Computed properties of La3Al2 (P4/mbm)

The starting structure is a calculated one from the Alexandria database (agm002252899).

Our DFT code relaxed the cell in r2SCAN, with our DFT code's soft PAW datasets, plane waves to 500 eV, Gaussian smearing of 0.1 eV. A copy was also relaxed with PBEsol (our DFT code), the machine-learned potential PET-OMat-S and rMS-RPBEl (VASP).

Computing times, on virtual CPUs of a shared AMD EPYC server
Method | k-points | One run
r2SCAN (our DFT code) | 4×4×7 | 66 s on 1 CPU
r2SCAN (VASP) | 4×4×7 | not given
PBEsol (our DFT code) | 4×4×7 | 35 s on 1 CPU
rMS-RPBEl (VASP) | 4×4×7 | not given
r2SCAN+D3(BJ)+SOC (our DFT code) | 4×4×7 | 75 s on 2 CPUs
HSE06 (our DFT code) | 4×4×7 | 1.7 min on 4 CPUs
PET-OMat-S | n/a | under 1 s on 1 CPU
One run is the wall time to compute the 10-atom cell from scratch, at fixed geometry with those k-points, plus any analysis of its bands, orbitals and charges, which differs between methods.

rMS-RPBEl is a regularised meta-GGA “made simple”, meant for molecules on metals. The density of states is a broadened average over interpolated bands, and can be 20% or more from the value at the Fermi level itself. The k-mesh alone can make changes of about 3% in the density of states, so its trend here is hardly resolved.

Formation energy (eV/atom): r2SCAN gives −0.313, PBEsol gives −0.227, PET-OMat-S gives −0.275, rMS-RPBEl gives −0.270
Bulk modulus (GPa): PBEsol gives 45, PET-OMat-S gives 43
Density of states within 0.4 eV of E_F (states/eV per atom): r2SCAN gives 1.13, PBEsol gives 1.31, rMS-RPBEl gives 1.23

At 0 K, PET-OMat-S finds no imaginary vibration in a supercell of 80 atoms.

{"space_group": "P4/mbm (No. 127)", "abc_angstrom": [8.146, 8.146, 4.753], "angles": [90, 90, 90], "sites": [["Al", "4g", 0.1146, 0.3854, 0], ["La", "2a", 0, 0, 0], ["La", "4h", 0.3264, 0.1736, 0.5]]}